Trigonal RuPt3Ni2 from first principles

This crystal was built from RuCo3Ni2 (P3m1; itself made from Co by substitution) by replacing Co by Pt.

How was it computed?
Structure relaxed by PBEsol in the program VASP. Relaxed separately: the machine-learned potential MACE-MPA-0.

Computing times, on virtual CPUs of a shared Intel Xeon (Granite Rapids) server
Method | k-points | One run
PBEsol (VASP) | 16×16×3 | 3.3 min on 4 CPUs
MACE-MPA-0 | n/a | under 1 s on 1 CPU
One run is the wall time to compute the 6-atom cell from scratch, at fixed geometry with those k-points, plus any analysis of its bands, orbitals and charges, which differs between methods.

The density of states is a broadened average over interpolated bands, and can be 20% or more from the value at the Fermi level itself. The spins were started parallel, and another order may lie lower.

What does the calculation predict?
Property | PBEsol | MACE-MPA-0
Formation energy (eV/atom) | 0.080 | 0.056
Spin moment per atom (μB) | 0.30 | n/a
Volume per atom (Å³) | 13.47 | 14.03
Bulk modulus (GPa) | n/a | 237
Density of states at E_F (states/eV per atom) | 1.67 | n/a

It has no band gap in PBEsol, and the states at the Fermi level are mainly Ni d and Pt d. r2SCAN+rVV10 in our DFT code has no result, as it didn't converge within the allowed steps.

What is known of its stability?
At 0 K, MACE-MPA-0 finds no imaginary vibration at the zone centre. In PBEsol it is unstable against its elements.

Where are the atoms?
The crystal is trigonal (P3m1). Its primitive cell in POSCAR format:
RuPt3Ni2
1.0
2.6924 0 0
-1.3462 2.3317 0
0 0 12.8738
Pt Ni Ru
3 2 1
Direct
0.6667 0.3333 0.2371
0.6667 0.3333 0.581
0.3333 0.6667 0.7686
0.3333 0.6667 0.0731
0.6667 0.3333 0.9307
0.3333 0.6667 0.4095